Al3B4N6P (Imm2)

The starting structure is that of BN (F-43m), with 1/7 of the N replaced by P and 3/7 of the B replaced by Al in one ordered arrangement.

How was it computed?
Structure relaxed by PBE in the program VASP. Relaxed separately: the machine-learned potential PET-MAD-S 1.6.

Computing times, on virtual CPUs of a shared server
Method | k-points | One run
PBE (VASP) | 11×11×11 | 3.2 min on 6 CPUs
PET-MAD-S 1.6 | n/a | under 1 s on 1 CPU
One run is the wall time to compute the 14-atom cell from scratch, at fixed geometry with those k-points, plus any analysis of its bands, orbitals and charges, which differs between methods.

The density of states is a broadened average over interpolated bands, and can be 20% or more from the value at the Fermi level itself. The formation energy's elemental references include orthorhombic P.

Where are the atoms?
The crystal is orthorhombic (Imm2). Its primitive cell in fractional coordinates:
a, b, c = 2.872, 2.764, 15.297 Å; α, β, γ = 95.18°, 84.61°, 90°
B 0.409 0.591 0.1819
B 0.2733 0.7267 0.4533
B 0.716 0.284 0.5679
B 0.1586 0.8414 0.6827
N 0.3808 0.1192 0.2383
N 0.8017 0.6983 0.3965
N 0.2447 0.2553 0.5105
N 0.6877 0.8123 0.6245
N 0.1304 0.3696 0.7391
N 0.5515 0.9485 0.897
Al 0.0125 0.9875 0.975
Al 0.8416 0.1584 0.3168
Al 0.5911 0.4089 0.8179
P 0.9507 0.5493 0.0985

What does the calculation predict?
Property | PBE | PET-MAD-S 1.6
Formation energy (eV/atom) | −0.750 | −0.929
Density of states within 0.4 eV of E_F (states/eV per atom) | 0.08 | n/a

What is known of its stability?
At 0 K, PET-MAD-S 1.6 finds it unstable against strain.